Relaxed structures: HfZrO4

Biaxial strain was applied to HfZrO4 in the (001) plane. Positive strain is tensile. Indices refer to the conventional cell of the ordered crystal (Cmmm). On the tetragonal axes of the simpler crystal in which Zr and Hf aren't told apart, (001) is of the type {001}. The atoms and the rest of the lattice relaxed, so that the only stress is the imposed one.

HfZrO4 (Cmmm), -1% biaxial strain in the (001) plane, relaxed in PBEsol (VASP):
{"group": "Cmmm", "cell": {"a": 6.759, "b": 6.773, "c": 3.242}, "sites": [["Hf", "2c", 0, 0.5, 0.5], ["O", "4h", 0.1957, 0, 0.5], ["O", "4i", 0, 0.3073, 0], ["Zr", "2a", 0, 0, 0]]}

HfZrO4 (Cmmm), -2% biaxial strain in the (001) plane, relaxed in PBEsol (VASP):
{"group": "Cmmm", "cell": {"a": 6.691, "b": 6.705, "c": 3.265}, "sites": [["Hf", "2c", 0, 0.5, 0.5], ["O", "4h", 0.1951, 0, 0.5], ["O", "4i", 0, 0.3078, 0], ["Zr", "2a", 0, 0, 0]]}

HfZrO4 (Cmmm), -3% biaxial strain in the (001) plane, relaxed in PBEsol (VASP):
{"group": "Cmmm", "cell": {"a": 6.623, "b": 6.637, "c": 3.29}, "sites": [["Hf", "2c", 0, 0.5, 0.5], ["O", "4h", 0.1943, 0, 0.5], ["O", "4i", 0, 0.3085, 0], ["Zr", "2a", 0, 0, 0]]}

HfZrO4 (Cmmm), -3% biaxial strain in the (001) plane, other dimensions held, relaxed in PBEsol (VASP):
{"group": "Cmmm", "cell": {"a": 6.623, "b": 6.637, "c": 3.22}, "sites": [["Hf", "2c", 0, 0.5, 0.5], ["O", "4h", 0.1955, 0, 0.5], ["O", "4i", 0, 0.3073, 0], ["Zr", "2a", 0, 0, 0]]}
